Relaxed structures: CuGaTe2

In strained CuGaTe2, one Cu atom in 8 was replaced by Co, Zn or Cd. All runs used one cell of 32 atoms, in which the atoms and the lattice normal to the strained plane relaxed.

CuGaTe2 (I-42d), under +1.6% of biaxial strain in the (001) plane, relaxed in PBE:
{"group": "I-42d", "cell": {"a": 6.193, "c": 11.95}, "sites": [["Cu", "4a", 0, 0, 0], ["Ga", "4b", 0, 0, 0.5], ["Te", "8d", 0.2379, 0.75, 0.125]]}

Co substituting for Cu in CuGaTe2 (I-42d), under +1.6% of biaxial strain in the (001) plane, 1 in 8, spin-polarized, relaxed in PBE:
{"group": "I-4", "cell": {"a": 8.759, "c": 23.89}, "sites": [["Co", "2d", 0, 0.5, 0.75], ["Cu", "2a", 0, 0, 0], ["Cu", "2b", 0, 0, 0.5], ["Cu", "2c", 0, 0.5, 0.25], ["Cu", "8g", 0.2488, 0.2498, 0.8748], ["Ga", "4e", 0, 0, 0.25], ["Ga", "4f", 0, 0.5, 0.0009], ["Ga", "8g", 0.2485, 0.2514, 0.6254], ["Te", "8g", 0.0055, 0.7439, 0.1874], ["Te", "8g", 0.0064, 0.2443, 0.9379], ["Te", "8g", 0.0065, 0.2423, 0.4368], ["Te", "8g", 0.008, 0.7376, 0.689]]}

Zn substituting for Cu in CuGaTe2 (I-42d), under +1.6% of biaxial strain in the (001) plane, 1 in 8, relaxed in PBE:
{"group": "I-4", "cell": {"a": 8.759, "c": 24.207}, "sites": [["Cu", "2a", 0, 0, 0], ["Cu", "2b", 0, 0, 0.5], ["Cu", "2c", 0, 0.5, 0.25], ["Cu", "8g", 0.2479, 0.7502, 0.1242], ["Ga", "4e", 0, 0, 0.247], ["Ga", "4f", 0, 0.5, 0.0001], ["Ga", "8g", 0.2453, 0.2493, 0.1231], ["Te", "8g", 0.0063, 0.7504, 0.6854], ["Te", "8g", 0.0076, 0.2425, 0.4379], ["Te", "8g", 0.0078, 0.7406, 0.187], ["Te", "8g", 0.0085, 0.2427, 0.9381], ["Zn", "2d", 0, 0.5, 0.75]]}

Cd substituting for Cu in CuGaTe2 (I-42d), under +1.6% of biaxial strain in the (001) plane, 1 in 8, relaxed in PBE:
{"group": "I-4", "cell": {"a": 8.759, "c": 24.417}, "sites": [["Cd", "2d", 0, 0.5, 0.75], ["Cu", "2a", 0, 0, 0], ["Cu", "2b", 0, 0, 0.5], ["Cu", "2c", 0, 0.5, 0.25], ["Cu", "8g", 0.2431, 0.748, 0.1229], ["Ga", "4e", 0, 0, 0.2472], ["Ga", "4f", 0, 0.5, 0.5018], ["Ga", "8g", 0.2428, 0.2518, 0.1223], ["Te", "8g", 0.0071, 0.7618, 0.6817], ["Te", "8g", 0.0076, 0.2453, 0.4395], ["Te", "8g", 0.0076, 0.7399, 0.1873], ["Te", "8g", 0.0082, 0.2412, 0.9376]]}
